Monoclinic NbReSe2Te2 from first principles

This crystal was built from TaPtSe2Te2 (P2/m; itself made from PtSe2 by substitution) by replacing Ta by Nb, then replacing Pt by Re.

Method
rev-vdW-DF2: plane-wave DFT (VASP), gave the structure

Computing times, on virtual CPUs of a shared server
Method | k-points | One run
rev-vdW-DF2 (VASP) | 6×10×5 | 1.9 min on 4 CPUs
r2SCAN+rVV10 (VASP) | 6×10×5 | 11 min on 2 CPUs
One run is the wall time to compute the 6-atom cell from scratch, at fixed geometry with those k-points, plus any analysis of its bands, orbitals and charges, which differs between methods.

The cell's proportions changed by 49% as it relaxed. A machine-learned potential finds that this structure, once disturbed, distorts and gains at least 145 meV per atom. The density of states is a broadened average over interpolated bands, and can be 20% or more from the value at the Fermi level itself.

Properties
Method | Formation energy (eV/atom) | Volume per atom (Å³) | Density of states at E_F (states/eV per atom)
rev-vdW-DF2 | −0.298 | 22.85 | 0.43

It has no band gap in rev-vdW-DF2, and the states at the Fermi level are mainly Re d and Te p.

Structure
The crystal is monoclinic (P2/m). Its primitive cell in extended XYZ format, in Å:
6
Lattice="6.9724 0 -0.8808 0 3.4322 0 -0.7628 0 5.825" pbc="T T T"
Se 5.054 0 0.826
Se 1.155 0 4.118
Te 1.78 1.716 1.158
Te 4.429 1.716 3.786
Nb -0.381 1.716 2.912
Re 0 0 0